Crystal record: Sn2Si3CGe4 (Cm)

This crystal was built from Si5CGe4 (Imm2; itself made from SiGe by substitution) by replacing 40% of the Si by Sn in an ordered pattern.

The DFT code relaxed the cell in PBEsol, with the DFT code's soft PAW datasets, plane waves to 420 eV, Gaussian smearing of 0.1 eV. A copy was also relaxed with the machine-learned potential PET-OMat-S.

Computing times, on virtual CPUs of a shared Intel Xeon (Granite Rapids) server
Method | k-points | One run
PBEsol | 8×8×8 | 6.1 min on 2 CPUs
PET-OMat-S | n/a | under 1 s on 1 CPU
One run is the wall time to compute the 10-atom cell from scratch, at fixed geometry with those k-points, plus any analysis of its bands, orbitals and charges, which differs between methods.

The formation energy's elemental references include diamond-cubic C.

The crystal is monoclinic, Cm (No. 8), with a = 20.435 Å, b = 3.845 Å, c = 5.517 Å, β = 105.0°. Its sites are C 2a (0.4898, 0, 0.227); Sn 2a (0.8042, 0, 0.776), 2a (0.5797, 0, 0.561); Si 2a (0.2006, 0, 0.179), 2a (0.9958, 0, 0.067), 2a (0.4184, 0, 0.391); Ge 2a (0.3089, 0, 0.091), 2a (0.6926, 0, 0.421), 2a (0.0914, 0, 0.886), 2a (0.9187, 0, 0.651).

Property | Method and value
Formation energy (eV/atom) | PBEsol gives 0.235, PET-OMat-S gives 0.249
Volume per atom (Å³) | PBEsol gives 20.94, PET-OMat-S gives 21.66
Bulk modulus (GPa) | PET-OMat-S gives 67

It has no band gap in PBEsol.

At 0 K, PET-OMat-S finds no imaginary vibration in a supercell of 80 atoms. In PBEsol it is unstable against its elements.